Relaxed structures: DyPo

In DyPo, every Dy atom was replaced by Y, Lu or Pb. Each began in the structure of DyPo, and the atoms and the lattice relaxed within its symmetry.

YPo (R-3m), relaxed in TM (VASP):
{"group": "R-3m", "cell": {"a": 4.338, "c": 11.385}, "sites": [["Po", "3b", 0, 0, 0.5], ["Y", "3a", 0, 0, 0]]}

LuPo (R-3m), relaxed in r2SCAN (VASP):
{"group": "R-3m", "cell": {"a": 4.169, "c": 12.032}, "sites": [["Lu", "3a", 0, 0, 0], ["Po", "3b", 0, 0, 0.5]]}

LuPo (R-3m), relaxed in TM (VASP):
{"group": "R-3m", "cell": {"a": 4.064, "c": 12.356}, "sites": [["Lu", "3a", 0, 0, 0], ["Po", "3b", 0, 0, 0.5]]}

PbPo (Fm-3m), relaxed in PBEsol (our DFT code):
{"group": "Fm-3m", "cell": {"a": 6.574}, "sites": [["Pb", "4a", 0, 0, 0], ["Po", "4b", 0, 0, 0.5]]}

PbPo (Fm-3m), relaxed in TM (VASP):
{"group": "Fm-3m", "cell": {"a": 6.592}, "sites": [["Pb", "4a", 0, 0, 0], ["Po", "4b", 0, 0, 0.5]]}
